Relaxed structures: SrHfO3

In SrHfO3, one Sr atom in 6 was replaced by Ca, Y or La. All runs used one cell of 30 atoms, in which the atoms and the lattice relaxed.

Ca substituting for Sr in SrHfO3 (I4/mcm), 1 in 6, relaxed in PBEsol (VASP):
{"group": "I-42m", "cell": {"a": 5.686, "c": 24.713}, "sites": [["Ca", "2a", 0, 0, 0], ["Hf", "4d", 0, 0.5, 0.25], ["Hf", "8h", 0, 0.5, 0.0826], ["O", "4c", 0, 0.5, 0], ["O", "8h", 0, 0.5, 0.1663], ["O", "8i", 0.1883, 0.1883, 0.92], ["O", "8i", 0.191, 0.191, 0.5842], ["O", "8i", 0.194, 0.194, 0.2496], ["Sr", "2b", 0, 0, 0.5], ["Sr", "4e", 0, 0, 0.1655], ["Sr", "4e", 0, 0, 0.3327]]}

Y substituting for Sr in SrHfO3 (I4/mcm), 1 in 6, relaxed in PBEsol (VASP):
{"group": "I-42m", "cell": {"a": 5.677, "c": 24.744}, "sites": [["Hf", "4d", 0, 0.5, 0.25], ["Hf", "8h", 0, 0.5, 0.0827], ["O", "4c", 0, 0.5, 0], ["O", "8h", 0, 0.5, 0.1658], ["O", "8i", 0.1809, 0.1809, 0.9245], ["O", "8i", 0.1897, 0.1897, 0.5834], ["O", "8i", 0.1948, 0.1948, 0.2497], ["Sr", "2b", 0, 0, 0.5], ["Sr", "4e", 0, 0, 0.1665], ["Sr", "4e", 0, 0, 0.3316], ["Y", "2a", 0, 0, 0]]}

La substituting for Sr in SrHfO3 (I4/mcm), 1 in 6, relaxed in PBEsol (VASP):
{"group": "I-42m", "cell": {"a": 5.702, "c": 24.804}, "sites": [["Hf", "4d", 0, 0.5, 0.25], ["Hf", "8h", 0, 0.5, 0.0836], ["La", "2a", 0, 0, 0], ["O", "4c", 0, 0.5, 0], ["O", "8h", 0, 0.5, 0.1664], ["O", "8i", 0.1887, 0.1887, 0.9194], ["O", "8i", 0.1941, 0.1941, 0.5825], ["O", "8i", 0.1958, 0.1958, 0.25], ["Sr", "2b", 0, 0, 0.5], ["Sr", "4e", 0, 0, 0.1675], ["Sr", "4e", 0, 0, 0.332]]}
